Relaxed structures: Ga4As3P

In Ga4As3P, one Ga atom in 16 was replaced by Si or Ge. All runs used one cell of 32 atoms, in which the atoms and the lattice relaxed.

Si substituting for Ga in Ga4As3P (P-43m), 1 in 16, relaxed in PBE (VASP):
{"group": "R3m", "cell": {"a": 16.099, "c": 9.868}, "sites": [["As", "9b", 0.0814, 0.1628, 0.419], ["As", "9b", 0.1666, 0.0833, 0.0812], ["As", "18c", 0.0827, 0.4153, 0.4172], ["Ga", "9b", 0.084, 0.1679, 0.1639], ["Ga", "9b", 0.1645, 0.0823, 0.8291], ["Ga", "9b", 0.1667, 0.3334, 0.8384], ["Ga", "18c", 0.0863, 0.4145, 0.1669], ["P", "3a", 0, 0, 0.7421], ["P", "9b", 0.0013, 0.5006, 0.7508], ["Si", "3a", 0, 0, 0.5057]]}

Ge substituting for Ga in Ga4As3P (P-43m), 1 in 16, relaxed in PBE (VASP):
{"group": "R3m", "cell": {"a": 16.139, "c": 9.897}, "sites": [["As", "9b", 0.0846, 0.1693, 0.4153], ["As", "9b", 0.1669, 0.0834, 0.0831], ["As", "18c", 0, 0.2501, 0.7502], ["Ga", "9b", 0.0847, 0.1694, 0.1631], ["Ga", "9b", 0.1645, 0.0823, 0.8321], ["Ga", "9b", 0.1667, 0.3334, 0.8381], ["Ga", "18c", 0.0847, 0.4138, 0.1661], ["Ge", "3a", 0, 0, 0.5044], ["P", "3a", 0, 0, 0.7537], ["P", "9b", 0.0002, 0.5001, 0.7496]]}
